Mg4ZnSn3 (P4/mmm)

This crystal was modelled from Mg4AgSn3 (P4/mmm) by replacing Ag by Zn.

How was it computed?
Structure relaxed by r2SCAN in our DFT code. Relaxed separately: PBEsol (our DFT code) and the machine-learned potential PET-OMat-S.

Computing times, on virtual CPUs of a shared AMD EPYC server
Method | k-points | One run
r2SCAN (our DFT code) | 12×12×3 | 66 s on 1 CPU
PBEsol (our DFT code) | 12×12×3 | 41 s on 1 CPU
mBEEF (VASP) | 12×12×3 | not given
r2SCAN+rVV10 (VASP) | 12×12×3 | not given
HSE06 (our DFT code) | 10×10×3 | 40 s on 8 CPUs
HSE12 (our DFT code) | 10×10×3 | 36 s on 8 CPUs
PET-OMat-S | n/a | under 1 s on 1 CPU
One run is the wall time to compute the 8-atom cell from scratch, at fixed geometry with those k-points, plus any analysis of its bands, orbitals and charges, which differs between methods.

The density of states is a broadened average over interpolated bands, and can be 20% or more from the value at the Fermi level itself. A review of the runs doubts the density of states, as the k-mesh, or the interpolation on it, may be too coarse.

What does the calculation predict?
Method | Formation energy (eV/atom) | Volume per atom (Å³) | Bulk modulus (GPa) | Density of states at E_F (states/eV per atom)
r2SCAN | −0.069 | 21.97 | n/a | 0.36
PBEsol | −0.138 | 21.78 | 50 | 0.38
PET-OMat-S | −0.101 | 22.74 | 43 | n/a

It has no band gap in r2SCAN, and the states at the Fermi level are mainly Sn p and Mg s. It has none in HSE06 or HSE12 either.

What is known of its stability?
At 0 K, PET-OMat-S finds no imaginary vibration in a supercell of 32 atoms.

Where are the atoms?
The crystal is tetragonal (P4/mmm). Its primitive cell in POSCAR format:
Mg4ZnSn3
1.0
3.2411 0 0
0 3.2411 0
0 0 16.7305
Mg Zn Sn
4 1 3
Direct
0 0 0.1023
0 0 0.8977
0 0 0.3687
0 0 0.6313
0.5 0.5 0
0.5 0.5 0.5
0.5 0.5 0.2366
0.5 0.5 0.7634